Relaxed structures: TiSiC2

A uniaxial stress strained TiSiC2 along [110]. Positive strain is tensile. Indices refer to the conventional cell of the ordered crystal (P-4m2). The atoms and the rest of the lattice relaxed, so that the only stress is the imposed one.

TiSiC2 (P-4m2), -0.5% uniaxial strain along [110], relaxed in r2SCAN (VASP):
{"group": "C222", "cell": {"a": 4.489, "b": 4.526, "c": 4.622}, "sites": [["C", "4k", 0.25, 0.25, 0.2285], ["Si", "2b", 0, 0.5, 0], ["Ti", "2d", 0, 0, 0.5]]}

TiSiC2 (P-4m2), -0.5% uniaxial strain along [110], relaxed in PBEsol (Quantum ESPRESSO):
{"group": "C222", "cell": {"a": 4.47, "b": 4.509, "c": 4.608}, "sites": [["C", "4k", 0.25, 0.25, 0.2298], ["Si", "2b", 0, 0.5, 0], ["Ti", "2d", 0, 0, 0.5]]}

TiSiC2 (P-4m2), -0.5% uniaxial strain along [110], relaxed in LDA (GPAW):
{"group": "C222", "cell": {"a": 4.442, "b": 4.481, "c": 4.577}, "sites": [["C", "4k", 0.25, 0.25, 0.2301], ["Si", "2b", 0, 0.5, 0], ["Ti", "2d", 0, 0, 0.5]]}

TiSiC2 (P-4m2), -1% uniaxial strain along [110], relaxed in r2SCAN (VASP):
{"group": "C222", "cell": {"a": 4.466, "b": 4.541, "c": 4.626}, "sites": [["C", "4k", 0.25, 0.25, 0.2285], ["Si", "2b", 0, 0.5, 0], ["Ti", "2d", 0, 0, 0.5]]}

TiSiC2 (P-4m2), -1% uniaxial strain along [110], relaxed in PBEsol (Quantum ESPRESSO):
{"group": "C222", "cell": {"a": 4.447, "b": 4.525, "c": 4.611}, "sites": [["C", "4k", 0.25, 0.25, 0.2298], ["Si", "2b", 0, 0.5, 0], ["Ti", "2d", 0, 0, 0.5]]}

TiSiC2 (P-4m2), -1% uniaxial strain along [110], relaxed in LDA (GPAW):
{"group": "C222", "cell": {"a": 4.42, "b": 4.497, "c": 4.58}, "sites": [["C", "4k", 0.25, 0.25, 0.2301], ["Si", "2b", 0, 0.5, 0], ["Ti", "2d", 0, 0, 0.5]]}

TiSiC2 (P-4m2), -1.5% uniaxial strain along [110], relaxed in r2SCAN (VASP):
{"group": "C222", "cell": {"a": 4.444, "b": 4.556, "c": 4.63}, "sites": [["C", "4k", 0.25, 0.25, 0.2285], ["Si", "2b", 0, 0.5, 0], ["Ti", "2d", 0, 0, 0.5]]}

TiSiC2 (P-4m2), -1.5% uniaxial strain along [110], relaxed in PBEsol (Quantum ESPRESSO):
{"group": "C222", "cell": {"a": 4.425, "b": 4.541, "c": 4.615}, "sites": [["C", "4k", 0.25, 0.25, 0.2297], ["Si", "2b", 0, 0.5, 0], ["Ti", "2d", 0, 0, 0.5]]}

TiSiC2 (P-4m2), -1.5% uniaxial strain along [110], relaxed in LDA (GPAW):
{"group": "C222", "cell": {"a": 4.398, "b": 4.513, "c": 4.584}, "sites": [["C", "4k", 0.25, 0.25, 0.23], ["Si", "2b", 0, 0.5, 0], ["Ti", "2d", 0, 0, 0.5]]}

TiSiC2 (P-4m2), -1.5% uniaxial strain along [110], other dimensions held, relaxed in r2SCAN (VASP):
{"group": "C222", "cell": {"a": 4.444, "b": 4.512, "c": 4.619}, "sites": [["C", "4k", 0.25, 0.25, 0.2283], ["Si", "2b", 0, 0.5, 0], ["Ti", "2d", 0, 0, 0.5]]}

TiSiC2 (P-4m2), -1.5% uniaxial strain along [110], other dimensions held, relaxed in PBEsol (Quantum ESPRESSO):
{"group": "C222", "cell": {"a": 4.425, "b": 4.492, "c": 4.605}, "sites": [["C", "4k", 0.25, 0.25, 0.2296], ["Si", "2b", 0, 0.5, 0], ["Ti", "2d", 0, 0, 0.5]]}

TiSiC2 (P-4m2), -1.5% uniaxial strain along [110], other dimensions held, relaxed in LDA (GPAW):
{"group": "C222", "cell": {"a": 4.398, "b": 4.465, "c": 4.574}, "sites": [["C", "4k", 0.25, 0.25, 0.2299], ["Si", "2b", 0, 0.5, 0], ["Ti", "2d", 0, 0, 0.5]]}
